Tetragonal Mg2FeRhNi4C2 from first principles

This crystal was built from MgCoNi2C (P4/mmm; itself made from MgCNi3 by substitution) by replacing 50% of the Co by Rh in an ordered pattern, then replacing Co by Fe.

PBEsol: plane-wave DFT, gave the structure
PET-OMat-S: machine-learned potential, relaxed for itself

Computing times, on virtual CPUs of a shared Intel Xeon (Granite Rapids) server
Method | k-points | One run
PBEsol | 7×7×7 | 52 s on 1 CPU
PET-OMat-S | n/a | under 1 s on 1 CPU
One run is the wall time to compute the 10-atom cell from scratch, at fixed geometry with those k-points, plus any analysis of its bands, orbitals and charges, which differs between methods.

The density of states is a broadened average over interpolated bands, and can be 20% or more from the value at the Fermi level itself. The properties listed below are for a state with no moment on Fe or Ni. The formation energy's elemental references include diamond-cubic C.

The crystal is tetragonal (I4/mmm). Its primitive cell in fractional coordinates:
a, b, c = 5.394, 5.394, 5.394 Å; α, β, γ = 89.28°, 59.59°, 59.59°
C 0.5 0.2613 0.7613
C 0.5 0.7387 0.2387
Mg 0 0 0
Mg 0 0.5 0.5
Rh 0.5 0 0.5
Fe 0.5 0.5 0
Ni 0.5 0 0
Ni 0.5 0.5 0.5
Ni 0 0.5 0
Ni 0 0 0.5

At 0 K, PET-OMat-S finds no imaginary vibration in a supercell of 80 atoms.

Formation energy (eV/atom): PBEsol gives −0.174, PET-OMat-S gives −0.166
Volume per atom (Å³): PBEsol gives 11.03, PET-OMat-S gives 11.40
Bulk modulus (GPa): PET-OMat-S gives 177
Density of states at E_F (states/eV per atom): PBEsol gives 0.60

It has no band gap in PBEsol, and the states at the Fermi level are mainly Ni d and Fe d.